Relaxed structures: ZrPtPdIn

One point defect at a time was put into ZrPtPdIn: Pd vacancy; Pt-on-In antisite; Zr-on-Pt antisite. The perfect cell has 32 atoms. Its lattice was held, and the atoms relaxed.

A neutral Pd vacancy in ZrPtPdIn (F-43m), 32-atom cell, relaxed in r2SCAN:
{"group": "F-43m", "cell": {"a": 13.185}, "sites": [["In", "16e", 0.1251, 0.1251, 0.3749], ["In", "16e", 0.1261, 0.1261, 0.8739], ["Pd", "4c", 0.25, 0.25, 0.25], ["Pd", "24f", 0, 0, 0.2513], ["Pt", "4a", 0, 0, 0], ["Pt", "4b", 0, 0, 0.5], ["Pt", "24g", 0.0019, 0.25, 0.75], ["Zr", "16e", 0.1245, 0.1245, 0.1245], ["Zr", "16e", 0.1274, 0.1274, 0.6274]]}

A neutral Pd vacancy in ZrPtPdIn (F-43m), 32-atom cell, relaxed in PBEsol:
{"group": "F-43m", "cell": {"a": 13.097}, "sites": [["In", "16e", 0.1249, 0.1249, 0.3751], ["In", "16e", 0.1265, 0.1265, 0.8735], ["Pd", "4c", 0.25, 0.25, 0.25], ["Pd", "24f", 0, 0, 0.2511], ["Pt", "4a", 0, 0, 0], ["Pt", "4b", 0, 0, 0.5], ["Pt", "24g", 0.0011, 0.25, 0.75], ["Zr", "16e", 0.1244, 0.1244, 0.1244], ["Zr", "16e", 0.1274, 0.1274, 0.6274]]}

A neutral Pt-on-In antisite in ZrPtPdIn (F-43m), 32-atom cell, relaxed in r2SCAN:
32
Lattice="0 6.5926 6.5926 6.5926 0 6.5926 6.5926 6.5926 0" pbc="T T T"
Pt 4.912 4.974 1.602
Pt 1.632 1.706 1.657
Zr 3.301 0.194 3.326
Zr 6.37 3.291 3.324
Zr 3.288 6.52 3.312
In 6.576 6.6 3.262
Pt 3.437 3.215 3.462
Pt 1.577 4.974 4.937
Pt 8.215 4.964 4.895
Pd 5.004 5.075 5.029
Pt 4.929 8.223 4.954
Pd 8.115 8.229 4.958
Pt 5.079 1.507 5.104
Zr 3.299 3.291 6.394
In 6.595 3.339 6.62
Zr 9.87 3.304 6.609
In 3.237 6.6 6.601
Zr 6.619 6.582 6.644
In 9.818 6.589 6.612
In 6.578 9.915 6.602
Zr 6.636 13.153 6.661
Pd 4.933 8.229 8.14
Pt 4.871 4.964 8.24
Pd 11.447 8.287 8.23
Pt 8.23 8.294 8.255
Pd 8.287 11.471 8.312
Pd 8.343 4.805 8.368
In 6.587 6.589 9.843
In 9.882 9.889 9.907
Zr 13.177 9.897 9.894
Pd 8.205 8.287 11.472
Pd 11.473 11.572 11.497

A neutral Pt-on-In antisite in ZrPtPdIn (F-43m), 32-atom cell, relaxed in PBEsol:
32
Lattice="0 6.5483 6.5483 6.5483 0 6.5483 6.5483 6.5483 0" pbc="T T T"
Pt 4.85 4.929 1.596
Pt 1.638 1.717 1.662
In 6.529 6.554 3.222
Zr 3.283 0.191 3.307
Zr 6.322 3.268 3.301
Zr 3.267 6.494 3.292
Pt 3.425 3.185 3.449
Pt 8.154 4.929 4.847
Pt 1.571 4.929 4.874
Pt 4.922 8.148 4.946
Pd 8.05 8.184 4.906
Pd 4.966 5.049 4.991
Pt 5.05 1.491 5.074
Zr 3.276 3.268 6.347
Zr 9.798 3.283 6.544
In 6.553 3.324 6.578
Zr 6.586 6.534 6.611
In 9.737 6.546 6.564
In 3.197 6.554 6.554
In 6.539 9.859 6.564
Zr 6.603 13.056 6.628
Pd 4.882 8.184 8.075
Pd 11.37 8.226 8.15
Pt 4.822 4.929 8.179
Pt 8.184 8.256 8.208
Pd 8.305 4.76 8.33
Pd 8.248 11.381 8.273
In 6.539 6.546 9.761
Zr 13.067 9.831 9.822
In 9.837 9.81 9.862
Pd 8.125 8.226 11.395
Pd 11.413 11.515 11.438

A neutral Zr-on-Pt antisite in ZrPtPdIn (F-43m), 32-atom cell, relaxed in r2SCAN:
32
Lattice="0 6.5926 6.5926 6.5926 0 6.5926 6.5926 6.5926 0" pbc="T T T"
Zr 3.545 3.551 0.008
Zr 1.676 1.678 1.611
Pt 5.131 5.133 1.686
In 3.427 3.431 3.217
In 6.632 6.638 3.46
Pt 4.839 1.59 4.808
Pt 1.584 4.841 4.804
Pd 8.366 8.372 4.769
Pd 4.992 4.993 4.921
Pt 8.176 4.835 5.111
Pt 4.83 8.183 5.112
In 6.423 3.246 6.54
In 3.24 6.426 6.536
Zr 3.289 3.294 6.568
Zr 6.597 6.603 6.64
In 9.832 6.629 6.61
In 6.626 9.836 6.611
Pd 11.63 8.132 8.204
Pt 8.269 8.271 8.229
Pd 8.132 11.634 8.209
Pd 8.082 4.74 8.273
Pt 4.922 4.931 8.278
Pd 4.733 8.085 8.272
In 6.659 6.664 9.828
Zr 9.863 6.599 9.884
Zr 6.596 9.866 9.884
In 9.849 9.853 9.87
Zr 12.995 9.828 9.978
Zr 9.826 13 9.983
Pd 11.62 11.619 11.415
Pd 8.417 8.422 11.764
Zr 6.566 6.568 12.989
